Relaxed structures: Al2PSb

The P and Sb atoms of Al2PSb were arranged in different patterns on the sites that they share. All patterns used one cell of 16 atoms with 8 of these sites, and the atoms and the lattice relaxed.

Al2PSb (Fdd2), I-42d order, relaxed in HSE06 (VASP):
{"group": "Fdd2", "cell": {"a": 8.231, "b": 8.232, "c": 11.546}, "sites": [["Al", "16b", 0.019, 0.2691, 0.125], ["P", "8a", 0, 0, 0.75], ["Sb", "8a", 0, 0, 0.25]]}

Al2PSb (Fdd2), I-42d order, relaxed in PBEsol (VASP):
{"group": "Fdd2", "cell": {"a": 8.232, "b": 8.238, "c": 11.529}, "sites": [["Al", "16b", 0.0195, 0.2695, 0.125], ["P", "8a", 0, 0, 0.75], ["Sb", "8a", 0, 0, 0.25]]}

Al2PSb (Fdd2), I-42d order, relaxed in r2SCAN (VASP):
{"group": "Fdd2", "cell": {"a": 8.243, "b": 8.247, "c": 11.557}, "sites": [["Al", "16b", 0.0193, 0.2693, 0.125], ["P", "8a", 0, 0, 0.75], ["Sb", "8a", 0, 0, 0.25]]}

Al2PSb (P1), relaxed in HSE06 (VASP):
16
Lattice="-2.9062 5.7987 -2.9042 2.9111 5.8051 2.9117 5.8184 -0.0014 -5.817" pbc="T T T"
Sb -0.016 5.796 -5.791
Sb 2.944 8.7 -5.831
Al 4.257 4.291 -4.476
Al 4.592 10.193 -4.379
Al 1.338 7.376 -4.209
P 5.854 8.695 -2.956
Sb 2.881 5.797 -2.859
Al -1.443 7.209 -1.656
Al 4.36 7.452 -1.46
Al 1.453 4.145 -1.431
Al 1.351 10.057 -1.351
Sb 0.037 5.808 -0.025
P 2.881 8.697 0.035
P 2.861 2.916 0.061
Al 1.562 7.298 1.539
P 2.953 5.803 2.866

Al2PSb (P1), relaxed in PBEsol (VASP):
16
Lattice="-2.9059 5.7901 -2.9041 2.9115 5.7969 2.912 5.8219 -0.0012 -5.8207" pbc="T T T"
Sb -0.014 5.786 -5.793
Sb 2.947 8.687 -5.831
Al 4.257 4.283 -4.482
Al 4.601 10.181 -4.383
Al 1.336 7.37 -4.204
P 5.857 8.678 -2.963
Sb 2.884 5.786 -2.858
Al -1.444 7.198 -1.659
Al 4.363 7.447 -1.464
Al 1.453 4.133 -1.432
Al 1.352 10.039 -1.35
Sb 0.04 5.802 -0.025
P 2.881 8.683 0.032
P 2.86 2.916 0.067
Al 1.566 7.288 1.541
P 2.954 5.795 2.862

Al2PSb (P1), relaxed in r2SCAN (VASP):
16
Lattice="-2.9102 5.8037 -2.9083 2.9153 5.8101 2.9159 5.8297 -0.0013 -5.8283" pbc="T T T"
Sb -0.015 5.8 -5.801
Sb 2.95 8.707 -5.841
Al 4.265 4.295 -4.485
Al 4.604 10.203 -4.388
Al 1.34 7.383 -4.214
P 5.866 8.703 -2.963
Sb 2.888 5.802 -2.864
Al -1.446 7.215 -1.661
Al 4.368 7.461 -1.464
Al 1.456 4.147 -1.433
Al 1.352 10.064 -1.353
Sb 0.037 5.814 -0.025
P 2.887 8.704 0.035
P 2.865 2.917 0.061
Al 1.565 7.305 1.542
P 2.958 5.807 2.869

Al2PSb (Ama2), relaxed in HSE06 (VASP):
{"group": "Ama2", "cell": {"a": 8.225, "b": 8.24, "c": 11.593}, "sites": [["Al", "4b", 0.25, 0.0212, 0.8668], ["Al", "4b", 0.25, 0.4832, 0.8825], ["Al", "8c", 0.0187, 0.2342, 0.625], ["P", "4a", 0, 0, 0.5], ["P", "4b", 0.25, 0.2529, 0.7494], ["Sb", "4a", 0, 0, 0.0014], ["Sb", "4b", 0.25, 0.2498, 0.25]]}

Al2PSb (Ama2), relaxed in PBEsol (VASP):
{"group": "Ama2", "cell": {"a": 8.229, "b": 8.24, "c": 11.577}, "sites": [["Al", "4b", 0.25, 0.0219, 0.8667], ["Al", "4b", 0.25, 0.4828, 0.8827], ["Al", "8c", 0.0191, 0.2337, 0.625], ["P", "4a", 0, 0, 0.4997], ["P", "4b", 0.25, 0.2538, 0.7493], ["Sb", "4a", 0, 0, 0.0017], ["Sb", "4b", 0.25, 0.2497, 0.25]]}

Al2PSb (Ama2), relaxed in r2SCAN (VASP):
{"group": "Ama2", "cell": {"a": 8.241, "b": 8.253, "c": 11.603}, "sites": [["Al", "4b", 0.25, 0.0214, 0.8667], ["Al", "4b", 0.25, 0.4828, 0.8826], ["Al", "8c", 0.0189, 0.234, 0.625], ["P", "4a", 0, 0, 0.5], ["P", "4b", 0.25, 0.2528, 0.7494], ["Sb", "4a", 0, 0, 0.0014], ["Sb", "4b", 0.25, 0.2497, 0.25]]}
